Ta3PdZn2 (P4/mmm)

Ta3PdZn2 was modelled from Ti3CuZn2 (P4/mmm) by replacing Ti by Ta, then replacing Cu by Pd.

We optimised the atoms and lattice with plane-wave r2SCAN in our DFT code, keeping the symmetry. For comparison we relaxed it with the hybrid HSE06 (our DFT code), PBEsol (our DFT code) and the machine-learned potential PET-OMat-S.

Computing times, on virtual CPUs of a shared AMD EPYC server
Method | k-points | One run
r2SCAN (our DFT code) | 13×13×3 | 38 s on 1 CPU
PBEsol (our DFT code) | 13×13×3 | 33 s on 1 CPU
SCAN (VASP) | 13×13×3 | not given
r2SCAN-L (VASP) | 13×13×3 | not given
HSE06 (our DFT code) | 11×11×3 | 39 s on 4 CPUs
PET-OMat-S | n/a | under 1 s on 1 CPU
One run is the wall time to compute the 6-atom cell from scratch, at fixed geometry with those k-points, plus any analysis of its bands, orbitals and charges, which differs between methods.

HSE06 tends to make a metal's bands too wide and its moments too large, so a GGA is often nearer to measurement. The density of states is a broadened average over interpolated bands, and can be 20% or more from the value at the Fermi level itself.

data_Ta3PdZn2
_symmetry_space_group_name_H-M 'P4/mmm'
_symmetry_Int_Tables_number 123
_cell_length_a 2.826
_cell_length_b 2.826
_cell_length_c 11.895
_cell_angle_alpha 90
_cell_angle_beta 90
_cell_angle_gamma 90
loop_
_atom_site_label
_atom_site_fract_x
_atom_site_fract_y
_atom_site_fract_z
Ta1 0 0 0
Ta2 0 0 0.3292
Pd1 0.5 0.5 0.5
Zn1 0.5 0.5 0.1653

Formation energy (eV/atom): r2SCAN gives −0.105, HSE06 gives −0.102, PBEsol gives −0.105, PET-OMat-S gives −0.088
Volume per atom (Å³): r2SCAN gives 15.83, HSE06 gives 15.98, PBEsol gives 15.56, PET-OMat-S gives 16.19
Bulk modulus (GPa): HSE06 gives 179, PBEsol gives 190, PET-OMat-S gives 166
Density of states at E_F (states/eV per atom): r2SCAN gives 0.52, HSE06 gives 0.46, PBEsol gives 0.59
Shear modulus (GPa): HSE06 gives 89, PBEsol gives 82, PET-OMat-S gives 73
Debye temperature from elasticity (K): HSE06 gives 339, PBEsol gives 324, PET-OMat-S gives 307
Highest phonon at Γ (cm⁻¹): r2SCAN gives 231, HSE06 gives 229, PBEsol gives 233, PET-OMat-S gives 220

It has no band gap in r2SCAN, and the states at the Fermi level are mainly Ta d. It has none in HSE06 either.

At 0 K, r2SCAN finds no imaginary vibration at the zone centre.